Relaxed structures: HgI2

One point defect at a time was put into a sheet of HgI2: I vacancy (site 1 of 3); Hg vacancy. The perfect cell has 24 atoms. Its lattice was held, and the atoms relaxed.

A sheet of HgI2, relaxed in r2SCAN+rVV10:
24
Lattice="8.8081 -8.8081 0 8.8081 8.8081 0 0 0 19.817" pbc="T T F"
I 8.808 -4.404 6.585
I 0 0 6.617
I 8.808 0 6.617
I 8.808 4.404 6.585
Hg 8.808 -6.607 8.378
Hg 8.808 -2.201 8.378
Hg 8.808 2.201 8.378
Hg 8.808 6.607 8.378
I 6.457 -6.457 9.909
I 2.351 -2.351 9.909
I 6.457 -2.351 9.909
I 11.159 -2.351 9.909
I 2.351 2.351 9.909
I 6.457 2.351 9.909
I 11.159 2.351 9.909
I 6.457 6.457 9.909
Hg 2.201 0 11.439
Hg 6.607 0 11.439
Hg 11.009 0 11.439
Hg 15.415 0 11.439
I 0 0 13.2
I 4.404 0 13.232
I 8.808 0 13.2
I 13.212 0 13.232

A neutral I vacancy (site 1 of 3) in a sheet of HgI2, 24-atom cell, relaxed in r2SCAN:
23
Lattice="8.944 -8.944 0 8.944 8.944 0 0 0 19.817" pbc="T T F"
I 8.944 -4.339 6.499
I 8.944 4.339 6.499
I 0 0 6.632
I 8.944 0 6.589
Hg 8.944 -6.614 8.24
Hg 8.944 6.614 8.24
Hg 8.944 -2.198 8.359
Hg 8.944 2.198 8.359
I 6.652 -6.437 9.981
I 11.236 -6.437 9.981
I 6.645 -2.326 10.02
I 11.243 -2.326 10.02
I 6.645 2.326 10.02
I 11.243 2.326 10.02
I 6.652 6.437 9.981
I 11.236 6.437 9.981
Hg 3.028 0 10.899
Hg 14.86 0 10.899
Hg 6.827 0 11.624
Hg 11.061 0 11.624
I 4.519 0 13.338
I 13.369 0 13.338
I 8.944 0 13.476

A neutral I vacancy (site 1 of 3) in a sheet of HgI2, 24-atom cell, relaxed in PBEsol:
23
Lattice="8.8084 -8.8084 0 8.8084 8.8084 0 0 0 19.817" pbc="T T F"
I 8.808 -4.293 6.52
I 8.808 4.293 6.52
I 8.808 0 6.636
I 0 0 6.677
Hg 8.808 -6.513 8.276
Hg 8.808 6.513 8.276
Hg 8.808 -2.183 8.381
Hg 8.808 2.183 8.381
I 6.552 -6.294 10.002
I 11.065 -6.294 10.002
I 6.53 -2.343 10.018
I 11.087 -2.343 10.018
I 6.53 2.343 10.018
I 11.087 2.343 10.018
I 6.552 6.294 10.002
I 11.065 6.294 10.002
Hg 2.921 0 10.897
Hg 14.696 0 10.897
Hg 6.693 0 11.56
Hg 10.924 0 11.56
I 4.428 0 13.29
I 13.189 0 13.29
I 8.808 0 13.383

A neutral Hg vacancy in a sheet of HgI2, 24-atom cell, relaxed in r2SCAN (doubtful: the result may have an error that comes from the set-up or the analysis):
23
Lattice="8.944 -8.944 0 8.944 8.944 0 0 0 19.817" pbc="T T F"
I 8.326 0 6.731
I 8.221 -4.454 6.754
I 8.221 4.454 6.754
I 16.607 0 7.574
Hg 8.896 -6.54 8.485
Hg 8.745 -2.185 8.482
Hg 8.745 2.185 8.482
Hg 8.896 6.54 8.485
I 2.777 -2.194 8.7
I 2.777 2.194 8.7
I 11.126 -2.319 9.855
I 11.126 2.319 9.855
I 6.515 -2.448 10.254
I 6.515 2.448 10.254
Hg 2.693 0 10.453
I 8.39 -6.025 11.285
I 8.39 6.025 11.285
I 17.568 0 11.543
Hg 6.704 0 11.638
Hg 11.249 0 11.645
I 4.02 0 12.863
I 13.587 0 12.956
I 8.907 0 13.332

A neutral Hg vacancy in a sheet of HgI2, 24-atom cell, relaxed in PBEsol (doubtful: the result may have an error that comes from the set-up or the analysis):
23
Lattice="8.8084 -8.8084 0 8.8084 8.8084 0 0 0 19.817" pbc="T T F"
I 8.148 -4.383 6.729
I 8.176 0 6.749
I 8.148 4.383 6.729
I 16.463 0 7.521
Hg 8.838 -6.427 8.462
Hg 8.617 -2.162 8.471
Hg 8.617 2.162 8.471
Hg 8.838 6.427 8.462
I 2.774 -2.197 8.959
I 2.774 2.197 8.959
I 10.998 -2.301 9.811
I 10.998 2.301 9.811
I 6.445 -2.444 10.265
I 6.445 2.444 10.265
Hg 2.417 0 10.663
I 8.07 -5.907 11.19
I 8.07 5.907 11.19
Hg 11.117 0 11.543
I 17.156 0 11.467
Hg 6.572 0 11.647
I 13.469 0 12.825
I 4 0 12.932
I 8.832 0 13.244

A neutral Hg vacancy in a sheet of HgI2, 24-atom cell, relaxed in r2SCAN+rVV10 (doubtful: the result may have an error that comes from the set-up or the analysis):
23
Lattice="8.8081 -8.8081 0 8.8081 8.8081 0 0 0 19.817" pbc="T T F"
I 8.006 -4.394 6.762
I 8.035 0 6.838
I 8.006 4.394 6.762
I 16.25 0 7.664
Hg 8.756 -6.437 8.496
Hg 8.592 -2.188 8.528
Hg 8.592 2.188 8.528
Hg 8.756 6.437 8.496
I 2.761 -2.174 8.687
I 2.761 2.174 8.687
I 11.011 -2.337 9.801
I 11.011 2.337 9.801
I 6.404 -2.487 10.338
I 6.404 2.487 10.338
Hg 2.625 0 10.465
I 8.292 -5.892 11.298
I 8.292 5.892 11.298
I 17.34 0 11.549
Hg 6.599 0 11.612
Hg 11.133 0 11.558
I 13.548 0 12.72
I 3.955 0 12.876
I 8.848 0 13.262
